Relaxed structures: BeTlCl3

Films of BeTlCl3 with (110) faces were cut to different thicknesses. Each has the bulk's composition, and bare surfaces. Indices refer to the conventional cell of the ordered crystal (C2/m). The in-plane lattice was held at the bulk's, and all atoms relaxed.

BeTlCl3 (C2/m), relaxed in PBEsol:
{"group": "C2/m", "cell": {"a": 10.718, "b": 8.68, "c": 5.269, "beta": 93.74}, "sites": [["Be", "4g", 0, 0.344, 0], ["Cl", "4i", 0.0992, 0.5, 0.7967], ["Cl", "8j", 0.1142, 0.2179, 0.2249], ["Tl", "4i", 0.1716, 0, 0.7685]]}

BeTlCl3 (C2/m), relaxed in r2SCAN:
{"group": "C2/m", "cell": {"a": 10.863, "b": 8.795, "c": 5.291, "beta": 92.76}, "sites": [["Be", "4g", 0, 0.3441, 0], ["Cl", "4i", 0.0992, 0.5, 0.796], ["Cl", "8j", 0.1121, 0.2195, 0.2225], ["Tl", "4i", 0.1743, 0, 0.7576]]}

BeTlCl3 (C2/m), relaxed in r2SCAN+rVV10:
{"group": "C2/m", "cell": {"a": 10.615, "b": 8.75, "c": 5.171, "beta": 91.94}, "sites": [["Be", "4g", 0, 0.344, 0], ["Cl", "4i", 0.1021, 0.5, 0.7897], ["Cl", "8j", 0.113, 0.2191, 0.2271], ["Tl", "4i", 0.173, 0, 0.7497]]}

The (110) surface of BeTlCl3 (C2/m), 6.8 Å film, relaxed in HSE06:
10
Lattice="5.5119 -0.1026 0 -0.3217 7.1419 0 0 0 18.3665" pbc="T T F"
Cl 1.049 2.483 6.468
Tl 1.146 5.583 7.27
Cl 4.437 0.27 7.975
Be -0.032 2.083 8.026
Cl 4.292 3.602 8.561
Cl 1.109 2.057 9.805
Be -0.079 3.679 10.341
Cl 0.964 5.389 10.391
Tl 4.255 0.076 11.097
Cl 4.352 3.176 11.899

The (110) surface of BeTlCl3 (C2/m), 6.8 Å film, relaxed in PBEsol:
10
Lattice="5.2684 -0.0659 0 -0.2646 6.8902 0 0 0 18.3665" pbc="T T F"
Cl 1.092 2.306 6.497
Tl 1.151 5.399 7.285
Cl 4.174 0.219 8.026
Be -0.012 1.972 8.048
Cl 4.087 3.546 8.534
Cl 1.11 1.948 9.832
Be -0.06 3.588 10.318
Cl 1.023 5.275 10.34
Tl 4.046 0.095 11.082
Cl 4.105 3.188 11.87

The (110) surface of BeTlCl3 (C2/m), 6.8 Å film, relaxed in r2SCAN:
10
Lattice="5.2899 -0.0316 0 -0.2196 6.9849 0 0 0 18.3665" pbc="T T F"
Cl 1.111 2.232 6.498
Tl 1.208 5.508 7.216
Cl 4.175 0.261 8.074
Be -0.008 1.974 8.055
Cl 4.139 3.622 8.505
Cl 1.117 1.984 9.862
Be -0.026 3.663 10.312
Cl 1.08 5.345 10.292
Tl 4.048 0.097 11.151
Cl 4.145 3.374 11.868

The (110) surface of BeTlCl3 (C2/m), 6.8 Å film, relaxed in r2SCAN+rVV10:
10
Lattice="5.1722 -0.005 0 -0.1803 6.877 0 0 0 18.3665" pbc="T T F"
Cl 1.13 1.936 6.55
Tl 1.208 5.583 7.118
Be -0.006 1.877 8.119
Cl 4.015 0.218 8.21
Cl 4.068 3.586 8.438
Cl 1.098 1.96 9.929
Be 0 3.674 10.248
Cl 1.152 5.327 10.157
Tl 3.777 6.84 11.249
Cl 4.036 3.61 11.817

The (110) surface of BeTlCl3 (C2/m), 13.6 Å film, relaxed in HSE06:
20
Lattice="5.5119 -0.1026 0 -0.3217 7.1419 0 0 0 25.1816" pbc="T T F"
Cl 0.958 2.041 6.444
Tl 1.076 6.17 7.155
Be 5.357 1.942 8.04
Cl 4.233 0.288 8.205
Cl 4.295 3.683 8.349
Cl 1.005 2.168 9.798
Be -0.151 3.845 10.121
Cl 0.952 5.498 10.261
Tl 4.381 0.123 11.474
Cl 4.229 3.493 11.731
Cl 1.383 0.787 13.45
Tl 1.231 4.157 13.708
Cl 4.338 5.923 14.921
Be 0.251 0.536 15.06
Cl 4.607 2.111 15.384
Cl 1.316 0.596 16.833
Cl 1.379 3.992 16.977
Be 0.255 2.337 17.142
Tl 4.214 5.252 18.027
Cl 4.654 2.239 18.738

The (110) surface of BeTlCl3 (C2/m), 13.6 Å film, relaxed in PBEsol:
20
Lattice="5.2684 -0.0659 0 -0.2646 6.8902 0 0 0 25.1816" pbc="T T F"
Cl 0.996 1.886 6.548
Tl 1.078 5.799 7.259
Be 5.152 1.822 8.141
Cl 4.021 0.176 8.312
Cl 4.083 3.555 8.439
Cl 1.032 1.997 9.897
Be -0.108 3.675 10.198
Cl 1.02 5.31 10.326
Tl 4.153 0.088 11.514
Cl 4.023 3.393 11.809
Cl 1.367 0.77 13.373
Tl 1.237 4.076 13.668
Cl 4.105 5.743 14.856
Be 0.23 0.554 14.983
Cl 4.358 2.166 15.285
Cl 1.307 0.609 16.743
Cl 1.369 3.987 16.87
Be 0.238 2.341 17.041
Tl 4.048 5.254 17.922
Cl 4.394 2.278 18.633

The (110) surface of BeTlCl3 (C2/m), 13.6 Å film, relaxed in r2SCAN:
20
Lattice="5.2899 -0.0316 0 -0.2196 6.9849 0 0 0 25.1816" pbc="T T F"
Cl 1.024 1.953 6.488
Tl 1.159 5.845 7.173
Be 5.195 1.893 8.075
Cl 4.061 0.243 8.23
Cl 4.124 3.637 8.406
Cl 1.058 2.027 9.855
Be -0.068 3.724 10.17
Cl 1.068 5.362 10.273
Tl 4.118 0.129 11.471
Cl 4.089 3.488 11.791
Cl 1.351 0.769 13.39
Tl 1.323 4.128 13.71
Cl 4.152 5.881 14.909
Be 0.218 0.565 15.012
Cl 4.383 2.231 15.326
Cl 1.317 0.621 16.776
Cl 1.379 4.014 16.952
Be 0.245 2.364 17.106
Tl 4.062 5.398 18.008
Cl 4.417 2.305 18.694

The (110) surface of BeTlCl3 (C2/m), 13.6 Å film, relaxed in r2SCAN+rVV10:
20
Lattice="5.1722 -0.005 0 -0.1803 6.877 0 0 0 25.1816" pbc="T T F"
Cl 1.105 1.918 6.531
Tl 1.232 5.613 7.201
Be -0.021 1.845 8.104
Cl 4.021 0.192 8.24
Cl 4.055 3.568 8.449
Cl 1.112 1.936 9.896
Be -0.014 3.626 10.209
Cl 1.128 5.257 10.301
Tl 3.999 0.117 11.47
Cl 4.018 3.429 11.821
Cl 1.323 0.79 13.361
Tl 1.341 4.102 13.712
Cl 4.032 5.839 14.881
Be 0.182 0.598 14.973
Cl 4.228 2.283 15.285
Cl 1.285 0.652 16.732
Cl 1.319 4.028 16.941
Be 0.189 2.38 17.077
Tl 3.929 5.483 17.98
Cl 4.235 2.301 18.651

The (110) surface of BeTlCl3 (C2/m), 20.4 Å film, relaxed in HSE06:
30
Lattice="5.5119 -0.1026 0 -0.3217 7.1419 0 0 0 31.9966" pbc="T T F"
Cl 0.915 2.106 6.413
Tl 1.027 6.23 7.119
Be 5.314 2.005 8.008
Cl 4.188 0.348 8.159
Cl 4.252 3.742 8.326
Cl 0.958 2.221 9.766
Be 5.325 3.799 10.097
Cl 0.92 5.553 10.228
Tl 4.296 0.172 11.409
Cl 4.199 3.564 11.713
Cl 1.295 0.902 13.334
Tl 1.16 4.288 13.715
Cl 4.267 6.027 14.85
Be 0.175 0.63 14.94
Cl 4.534 2.213 15.311
Cl 1.288 0.686 16.685
Be 0.136 2.372 17.056
Cl 1.234 4.015 17.147
Tl 4.341 5.753 18.282
Cl 4.527 1.998 18.663
Cl 1.301 6.477 20.284
Tl 1.527 2.727 20.587
Cl 4.58 4.488 21.768
Be 0.176 6.242 21.9
Cl 4.864 0.678 22.231
Cl 1.249 6.299 23.67
Cl 1.634 2.552 23.838
Be 0.509 0.894 23.989
Tl 4.473 3.812 24.878
Cl 4.908 0.793 25.584

The (110) surface of BeTlCl3 (C2/m), 20.4 Å film, relaxed in PBEsol:
30
Lattice="5.2684 -0.0659 0 -0.2646 6.8902 0 0 0 31.9966" pbc="T T F"
Cl 0.939 1.999 6.575
Tl 1.019 5.891 7.288
Be 5.1 1.922 8.169
Cl 3.969 0.274 8.326
Cl 4.028 3.65 8.489
Cl 0.983 2.08 9.923
Be 5.118 3.692 10.243
Cl 0.978 5.394 10.361
Tl 4.08 0.147 11.517
Cl 3.994 3.48 11.863
Cl 1.289 0.842 13.351
Tl 1.179 4.163 13.761
Cl 4.044 5.788 14.874
Be 0.161 0.59 14.957
Cl 4.3 2.215 15.308
Cl 1.283 0.618 16.688
Be 0.153 2.309 17.04
Cl 1.274 3.935 17.122
Tl 4.14 5.56 18.236
Cl 4.294 1.991 18.646
Cl 1.324 6.243 20.134
Tl 1.503 2.686 20.48
Cl 4.34 4.329 21.636
Be 0.2 6.031 21.754
Cl 4.601 0.753 22.073
Cl 1.291 6.073 23.507
Cl 1.615 2.559 23.671
Be 0.483 0.91 23.827
Tl 4.299 3.832 24.709
Cl 4.644 0.834 25.421

The (110) surface of BeTlCl3 (C2/m), 20.4 Å film, relaxed in r2SCAN:
30
Lattice="5.2899 -0.0316 0 -0.2196 6.9849 0 0 0 31.9966" pbc="T T F"
Cl 0.976 2.045 6.469
Tl 1.106 5.906 7.158
Be 5.148 1.969 8.055
Cl 4.016 0.314 8.194
Cl 4.071 3.706 8.406
Cl 1.009 2.088 9.836
Be -0.112 3.784 10.166
Cl 1.025 5.423 10.262
Tl 4.054 0.179 11.43
Cl 4.057 3.551 11.795
Cl 1.283 0.841 13.328
Tl 1.272 4.207 13.748
Be 0.161 0.597 14.945
Cl 4.103 5.923 14.872
Cl 4.331 2.277 15.31
Cl 1.295 0.633 16.686
Be 0.175 2.345 17.052
Cl 1.303 3.972 17.125
Tl 4.134 5.688 18.249
Cl 4.343 2.069 18.669
Cl 1.349 6.344 20.201
Tl 1.572 2.731 20.567
Cl 4.381 4.472 21.735
Be 0.228 6.142 21.83
Cl 4.616 0.822 22.161
Cl 1.335 6.188 23.591
Cl 1.609 2.596 23.802
Be 0.477 0.941 23.941
Tl 4.3 3.989 24.838
Cl 4.649 0.865 25.527

The (110) surface of BeTlCl3 (C2/m), 20.4 Å film, relaxed in r2SCAN+rVV10:
30
Lattice="5.1722 -0.005 0 -0.1803 6.877 0 0 0 31.9966" pbc="T T F"
Cl 1.075 1.972 6.561
Tl 1.202 5.61 7.241
Be -0.049 1.869 8.134
Cl 3.998 0.212 8.253
Cl 4.022 3.587 8.502
Cl 1.086 1.945 9.924
Be -0.037 3.633 10.255
Cl 1.107 5.263 10.345
Tl 3.974 0.116 11.485
Cl 4.006 3.435 11.874
Cl 1.303 0.807 13.348
Tl 1.33 4.128 13.777
Cl 4.026 5.827 14.883
Be 0.169 0.575 14.954
Cl 4.218 2.278 15.303
Cl 1.296 0.615 16.694
Be 0.174 2.323 17.042
Cl 1.308 3.943 17.114
Tl 4.004 5.642 18.219
Cl 4.211 2.086 18.648
Cl 1.328 6.335 20.122
Tl 1.541 2.777 20.512
Cl 4.227 4.507 21.652
Be 0.199 6.142 21.742
Cl 4.429 0.948 22.072
Cl 1.313 6.183 23.494
Cl 1.517 2.681 23.744
Be 0.391 1.029 23.863
Tl 4.132 4.16 24.755
Cl 4.44 0.921 25.435
